Relaxed structures: SnSiO4

In SnSiO4, every Sn atom was replaced by Ge, Zr or Hf. Each began in the structure of SnSiO4, and the atoms and the lattice relaxed within its symmetry.

ZrSiO4 (Cmc21), relaxed in PBEsol (VASP):
{"group": "Cmc2_1", "cell": {"a": 5.84, "b": 10.115, "c": 9.511}, "sites": [["O", "4a", 0, 0.3333, 0.2337], ["O", "4a", 0, 0.486, 0.0059], ["O", "8b", 0.2278, 0.2582, 0.005], ["Si", "4a", 0, 0.3339, 0.0624], ["Zr", "4a", 0, 0.3327, 0.438]]}

HfSiO4 (P21), relaxed in PBEsol (VASP) (doubtful):
{"group": "P2_1", "cell": {"a": 5.803, "b": 9.451, "c": 5.803, "beta": 119.99}, "sites": [["Hf", "2a", 0.3308, 0.562, 0.6661], ["O", "2a", 0.0314, 0.9963, 0.5153], ["O", "2a", 0.3333, 0.7654, 0.6667], ["O", "2a", 0.4889, 0.994, 0.5144], ["O", "2a", 0.4898, 0.9947, 0.9727], ["Si", "2a", 0.3359, 0.9376, 0.6673]]}
